Ca2I3Br (C2/m)

Ca2I3Br was built from CaBr2 (Pnnm) by replacing 75% of the Br by I in an ordered pattern.

Method
We optimised the atoms and lattice with plane-wave r2SCAN in VASP, keeping the symmetry. We then ran the hybrid HSE06@PBE (GPAW) on the result. For comparison we relaxed it with PBEsol (VASP).

Computing times, on virtual CPUs of a shared server
Method | k-points | One run
r2SCAN (VASP) | 4×4×4 | not given
PBEsol (VASP) | 4×4×4 | not given
GLLB-SC (GPAW) | 4×4×4 | 15 min on 2 CPUs
HSE06@PBE (GPAW) | 2×2×2 | 5 min on 4 CPUs
One run is the wall time to compute the 12-atom cell from scratch, at fixed geometry with those k-points, plus any analysis of its bands, orbitals and charges, which differs between methods.

Spin-orbit coupling is left out of the properties listed below, though the crystal holds I. The formation energy's elemental references include the Br2 molecule and the I2 molecule.

Properties
Band gap (eV): r2SCAN gives 4.07, HSE06@PBE gives 4.83, PBEsol gives 3.43
Formation energy (eV/atom): r2SCAN gives −2.089, PBEsol gives −1.882
Volume per atom (Å³): r2SCAN gives 39.77, PBEsol gives 38.00
Harmonic-mean electron mass (m_e): r2SCAN gives 0.680, PBEsol gives 0.647
Harmonic-mean hole mass (m_e): PBEsol gives 0.80

In r2SCAN the gap is direct in this ordered cell; the valence edge is mainly I p; the conduction edge is mainly Ca d. GLLB-SC in the program GPAW disagrees on the band gap, giving 6.38 eV.

Stability
At 0 K, the machine-learned potential PET-OMat-S finds no imaginary vibration at the zone centre. Its r2SCAN energy of mixing from CaBr2 and CaI2 in the Pnnm structure is +9 meV/atom.

Structure
data_Ca2I3Br
_symmetry_space_group_name_H-M 'C2/m'
_symmetry_Int_Tables_number 12
_cell_length_a 14.145
_cell_length_b 9.09
_cell_length_c 10.018
_cell_angle_alpha 90
_cell_angle_beta 132.19
_cell_angle_gamma 90
loop_
_atom_site_label
_atom_site_fract_x
_atom_site_fract_y
_atom_site_fract_z
Ca1 0.25 0.25 0
Ca2 0.2502 0 0.5228
I1 0.048 0.253 0.334
I2 0.2097 0 0.169
Br1 0.7229 0 0.1605